Relaxed structures: TiMoSe2Te2

In TiMoSe2Te2, one Se atom in 8 (next to 3 Ti) was replaced by As or Bi. All runs used one cell of 24 atoms, in which the atoms and the lattice relaxed.

TiMoSe2Te2 (P3m1), relaxed in LDA (CP2K):
{"group": "P3m1", "cell": {"a": 3.455, "c": 13.152}, "sites": [["Mo", "1a", 0, 0, 0.7439], ["Se", "1a", 0, 0, 0.1246], ["Se", "1b", "1/3", "2/3", 0.625], ["Te", "1a", 0, 0, 0.3839], ["Te", "1b", "1/3", "2/3", 0.8838], ["Ti", "1b", "1/3", "2/3", 0.2388]]}

As substituting for Se (next to 3 Ti) in TiMoSe2Te2 (P3m1), 1 in 8, relaxed in r2SCAN+rVV10 (VASP) (doubtful: two programs disagree under rev-vdW-DF2):
{"group": "P3m1", "cell": {"a": 7.03, "c": 13.404}, "sites": [["As", "1a", 0, 0, 0.8707], ["Mo", "1a", 0, 0, 0.2556], ["Mo", "3d", 0.0001, 0.5, 0.2558], ["Se", "1c", "2/3", "1/3", 0.3723], ["Se", "3d", 0.1665, 0.333, 0.3724], ["Se", "3d", 0.5009, 0.0017, 0.8737], ["Te", "1a", 0, 0, 0.6185], ["Te", "1c", "2/3", "1/3", 0.1195], ["Te", "3d", 0.1665, 0.3331, 0.1192], ["Te", "3d", 0.5002, 0.0003, 0.6175], ["Ti", "1c", "2/3", "1/3", 0.7611], ["Ti", "3d", 0.1665, 0.3331, 0.7622]]}

As substituting for Se (next to 3 Ti) in TiMoSe2Te2 (P3m1), 1 in 8, relaxed in rev-vdW-DF2 (VASP) (doubtful: two programs disagree under rev-vdW-DF2):
{"group": "P3m1", "cell": {"a": 6.988, "c": 13.336}, "sites": [["As", "1a", 0, 0, 0.8741], ["Mo", "1a", 0, 0, 0.2555], ["Mo", "3d", 0.0001, 0.5, 0.2556], ["Se", "1c", "2/3", "1/3", 0.3744], ["Se", "3d", 0.1666, 0.3331, 0.3745], ["Se", "3d", 0.5007, 0.0014, 0.876], ["Te", "1a", 0, 0, 0.6156], ["Te", "1c", "2/3", "1/3", 0.117], ["Te", "3d", 0.0002, 0.5001, 0.6154], ["Te", "3d", 0.1665, 0.333, 0.1167], ["Ti", "1c", "2/3", "1/3", 0.7611], ["Ti", "3d", 0.1661, 0.3323, 0.7626]]}

As substituting for Se (next to 3 Ti) in TiMoSe2Te2 (P3m1), 1 in 8, relaxed in LDA (CP2K):
{"group": "P3m1", "cell": {"a": 6.91, "c": 13.107}, "sites": [["As", "1a", 0, 0, 0.8744], ["Mo", "1a", 0, 0, 0.2558], ["Mo", "3d", 0.0001, 0.5, 0.2558], ["Se", "1c", "2/3", "1/3", 0.3748], ["Se", "3d", 0.1665, 0.3331, 0.3749], ["Se", "3d", 0.5008, 0.0016, 0.8764], ["Te", "1a", 0, 0, 0.6159], ["Te", "1c", "2/3", "1/3", 0.1154], ["Te", "3d", 0.0005, 0.5002, 0.6154], ["Te", "3d", 0.1664, 0.3328, 0.1151], ["Ti", "1c", "2/3", "1/3", 0.7615], ["Ti", "3d", 0.1662, 0.3324, 0.7631]]}

Bi substituting for Se (next to 3 Ti) in TiMoSe2Te2 (P3m1), 1 in 8, relaxed in r2SCAN+rVV10 (VASP):
{"group": "P3m1", "cell": {"a": 7.011, "c": 13.76}, "sites": [["Bi", "1a", 0, 0, 0.8988], ["Mo", "1a", 0, 0, 0.2574], ["Mo", "3d", 0.5003, 0.0007, 0.2588], ["Se", "1c", "2/3", "1/3", 0.3731], ["Se", "3d", 0.1661, 0.3323, 0.3728], ["Se", "3d", 0.5016, 0.0031, 0.8671], ["Te", "1a", 0, 0, 0.6204], ["Te", "1c", "2/3", "1/3", 0.125], ["Te", "3d", 0.1675, 0.3351, 0.1257], ["Te", "3d", 0.5001, 0.0001, 0.6139], ["Ti", "1c", "2/3", "1/3", 0.7577], ["Ti", "3d", 0.1699, 0.3399, 0.7508]]}

Bi substituting for Se (next to 3 Ti) in TiMoSe2Te2 (P3m1), 1 in 8, relaxed in rev-vdW-DF2 (VASP):
{"group": "P3m1", "cell": {"a": 6.942, "c": 13.738}, "sites": [["Bi", "1a", 0, 0, 0.9028], ["Mo", "1a", 0, 0, 0.2574], ["Mo", "3d", 0.5005, 0.001, 0.2587], ["Se", "1c", "2/3", "1/3", 0.3752], ["Se", "3d", 0.1662, 0.3324, 0.3748], ["Se", "3d", 0.5014, 0.0029, 0.8701], ["Te", "1a", 0, 0, 0.6165], ["Te", "1c", "2/3", "1/3", 0.1224], ["Te", "3d", 0.0002, 0.5001, 0.6115], ["Te", "3d", 0.1676, 0.3352, 0.1235], ["Ti", "1c", "2/3", "1/3", 0.7573], ["Ti", "3d", 0.1708, 0.3416, 0.7508]]}

Bi substituting for Se (next to 3 Ti) in TiMoSe2Te2 (P3m1), 1 in 8, relaxed in LDA (CP2K):
{"group": "P3m1", "cell": {"a": 6.873, "c": 13.503}, "sites": [["Bi", "1a", 0, 0, 0.9012], ["Mo", "1a", 0, 0, 0.2579], ["Mo", "3d", 0.5005, 0.0009, 0.2592], ["Se", "1c", "2/3", "1/3", 0.3757], ["Se", "3d", 0.1662, 0.3323, 0.3753], ["Se", "3d", 0.5015, 0.003, 0.8699], ["Te", "1a", 0, 0, 0.6166], ["Te", "1c", "2/3", "1/3", 0.1213], ["Te", "3d", 0.0007, 0.5003, 0.6114], ["Te", "3d", 0.1676, 0.3352, 0.1223], ["Ti", "1c", "2/3", "1/3", 0.7572], ["Ti", "3d", 0.1708, 0.3415, 0.7519]]}
